Cubic Cd4TeO7 from first principles

Cd4TeO7 was modelled from Hg4TeO7 (F-43m; itself made from Be4TeO7 by substitution) by replacing Hg by Cd.

Structure relaxed by LDA in the program GPAW. Relaxed separately: the machine-learned potential SevenNet-l3i5.

Computing times, on virtual CPUs of a shared server
Method | k-points | One run
LDA (GPAW) | 6×6×6 | 4.1 min on 2 CPUs
r2SCAN (VASP) | 6×6×6 | not given
SevenNet-l3i5 | n/a | 1 s on 1 CPU
One run is the wall time to compute the 12-atom cell from scratch, at fixed geometry with those k-points, plus any analysis of its bands, orbitals and charges, which differs between methods.

A machine-learned potential finds that this structure, once disturbed, distorts and gains at least 101 meV per atom.

data_Cd4TeO7
_symmetry_space_group_name_H-M 'F-43m'
_symmetry_Int_Tables_number 216
_cell_length_a 9.066
_cell_length_b 9.066
_cell_length_c 9.066
_cell_angle_alpha 90
_cell_angle_beta 90
_cell_angle_gamma 90
loop_
_atom_site_label
_atom_site_fract_x
_atom_site_fract_y
_atom_site_fract_z
O1 0.25 0.25 0.25
O2 0 0 0.2137
Te1 0 0 0
Cd1 0.1197 0.1197 0.3803

Cd has 4 O at 2.05 to 2.15 Å; Te has 6 O at 1.94 Å.

Formation energy (eV/atom): LDA gives −1.118, SevenNet-l3i5 gives −0.856
Volume per atom (Å³): LDA gives 15.52, SevenNet-l3i5 gives 17.19
Bulk modulus (GPa): SevenNet-l3i5 gives 98

It has no band gap in LDA. In VASP, LDA gives a volume per atom of 15.90 Å³.

At 0 K, SevenNet-l3i5 finds it unstable, with imaginary vibration at the zone centre (down to 30i cm⁻¹).